Relaxed structures: Ba2AlTaO6

One point defect at a time was put into Ba2AlTaO6: Ba vacancy; Al vacancy; Ta vacancy. The perfect cell has 40 atoms. Its lattice was held, and the atoms relaxed.

A neutral Ba vacancy in Ba2AlTaO6 (Fm-3m), 40-atom cell, spin-polarized, relaxed in PBEsol:
{"group": "P-43m", "cell": {"a": 7.938}, "sites": [["Al", "4e", 0.2518, 0.2518, 0.7482], ["Ba", "1a", 0, 0, 0], ["Ba", "3c", 0, 0.5, 0.5], ["Ba", "3d", 0, 0, 0.5], ["O", "12i", 0.0016, 0.2506, 0.7494], ["O", "12i", 0.2471, 0.2471, 0.5036], ["Ta", "4e", 0.2566, 0.2566, 0.2566]]}

A neutral Al vacancy in Ba2AlTaO6 (Fm-3m), 40-atom cell, spin-polarized, relaxed in PBEsol:
{"group": "Pm-3m", "cell": {"a": 7.938}, "sites": [["Al", "3c", 0, 0.5, 0.5], ["Ba", "8g", 0.2454, 0.2454, 0.2454], ["O", "6e", 0, 0, 0.2592], ["O", "6f", 0.2475, 0.5, 0.5], ["O", "12h", 0, 0.2542, 0.5], ["Ta", "1b", 0.5, 0.5, 0.5], ["Ta", "3d", 0, 0, 0.5]]}

A neutral Ta vacancy in Ba2AlTaO6 (Fm-3m), 40-atom cell, spin-polarized, relaxed in PBEsol:
{"group": "Pm-3m", "cell": {"a": 7.938}, "sites": [["Al", "1a", 0, 0, 0], ["Al", "3c", 0, 0.5, 0.5], ["Ba", "8g", 0.2602, 0.2602, 0.2602], ["O", "6e", 0, 0, 0.2485], ["O", "6f", 0.2269, 0.5, 0.5], ["O", "12h", 0, 0.251, 0.5], ["Ta", "3d", 0, 0, 0.5]]}
